Relaxed structures: Sc

The crystal structure of Sc was changed from hcp to Ibam, fcc or bcc. The composition was held, and the atoms and the lattice relaxed within each structure's symmetry.

Sc (P6/mmm), relaxed in PBEsol (our DFT code):
{"group": "P6/mmm", "cell": {"a": 5.044, "c": 3.195}, "sites": [["Sc", "1b", 0, 0, 0.5], ["Sc", "2c", "1/3", "2/3", 0]]}

Sc (started in P6/mmm), relaxed in r2SCAN (our DFT code):
{"group": "Cmmm", "cell": {"a": 5.136, "b": 8.895, "c": 3.236}, "sites": [["Sc", "2d", 0, 0, 0.5], ["Sc", "4i", 0, 0.3333, 0]]}

Sc (P6/mmm), relaxed in PBE (CP2K):
{"group": "P6/mmm", "cell": {"a": 5.122, "c": 3.236}, "sites": [["Sc", "1b", 0, 0, 0.5], ["Sc", "2c", "1/3", "2/3", 0]]}

Sc (Im-3m), unstable to distortion according to a learned potential, relaxed in PBEsol (our DFT code):
{"group": "Im-3m", "cell": {"a": 3.627}, "sites": [["Sc", "2a", 0, 0, 0]]}

Sc (Im-3m), unstable to distortion according to a learned potential, relaxed in r2SCAN (our DFT code):
{"group": "Im-3m", "cell": {"a": 3.688}, "sites": [["Sc", "2a", 0, 0, 0]]}
